Relaxed structures: Ga3Al3PSb5

One point defect at a time was put into Ga3Al3PSb5: Al vacancy (site 1 of 3); Ga vacancy (site 2 of 3); Sb vacancy (site 1 of 5). The perfect cell has 36 atoms. Its lattice was held, and the atoms relaxed.

A neutral Al vacancy (site 1 of 3) in Ga3Al3PSb5 (P3m1), 36-atom cell, spin-polarized, relaxed in LDA (VASP):
{"group": "P31m", "cell": {"a": 7.343, "c": 20.737}, "sites": [["Al", "2b", "1/3", "2/3", 0.8317], ["Al", "3c", 0, 0.6665, 0.1776], ["Al", "3c", 0, 0.6682, 0.6702], ["Ga", "1a", 0, 0, 0.3222], ["Ga", "2b", "1/3", "2/3", 0.3219], ["Ga", "3c", 0, 0.32, 0.0032], ["Ga", "3c", 0, 0.3347, 0.4951], ["P", "3c", 0, 0.6662, 0.292], ["Sb", "1a", 0, 0, 0.4509], ["Sb", "1a", 0, 0, 0.9448], ["Sb", "2b", "1/3", "2/3", 0.45], ["Sb", "2b", "1/3", "2/3", 0.9616], ["Sb", "3c", 0, 0.3321, 0.1304], ["Sb", "3c", 0, 0.3338, 0.6219], ["Sb", "3c", 0, 0.7131, 0.798]]}

A neutral Ga vacancy (site 2 of 3) in Ga3Al3PSb5 (P3m1), 36-atom cell, spin-polarized, relaxed in LDA (VASP):
{"group": "P31m", "cell": {"a": 7.343, "c": 20.737}, "sites": [["Al", "3c", 0, 0.3219, 0.6571], ["Al", "3c", 0, 0.3349, 0.1836], ["Al", "3c", 0, 0.666, 0.8335], ["Ga", "1a", 0, 0, 0.0091], ["Ga", "2b", "1/3", "2/3", 0.0085], ["Ga", "2b", "1/3", "2/3", 0.4869], ["Ga", "3c", 0, 0.6702, 0.329], ["P", "3c", 0, 0.3355, 0.2972], ["Sb", "1a", 0, 0, 0.136], ["Sb", "1a", 0, 0, 0.5996], ["Sb", "2b", "1/3", "2/3", 0.1349], ["Sb", "2b", "1/3", "2/3", 0.6157], ["Sb", "3c", 0, 0.3315, 0.7869], ["Sb", "3c", 0, 0.6667, 0.9627], ["Sb", "3c", 0, 0.7176, 0.4571]]}

A neutral Sb vacancy (site 1 of 5) in Ga3Al3PSb5 (P3m1), 36-atom cell, relaxed in LDA (VASP):
{"group": "P31m", "cell": {"a": 7.343, "c": 20.737}, "sites": [["Al", "1a", 0, 0, 0.884], ["Al", "2b", "1/3", "2/3", 0.836], ["Al", "3c", 0, 0.6657, 0.1719], ["Al", "3c", 0, 0.6765, 0.6725], ["Ga", "1a", 0, 0, 0.3185], ["Ga", "2b", "1/3", "2/3", 0.3188], ["Ga", "3c", 0, 0.2858, 0.9929], ["Ga", "3c", 0, 0.3351, 0.495], ["P", "3c", 0, 0.6643, 0.2872], ["Sb", "1a", 0, 0, 0.4494], ["Sb", "2b", "1/3", "2/3", 0.4484], ["Sb", "2b", "1/3", "2/3", 0.9627], ["Sb", "3c", 0, 0.3272, 0.1224], ["Sb", "3c", 0, 0.3397, 0.6235], ["Sb", "3c", 0, 0.6947, 0.8021]]}
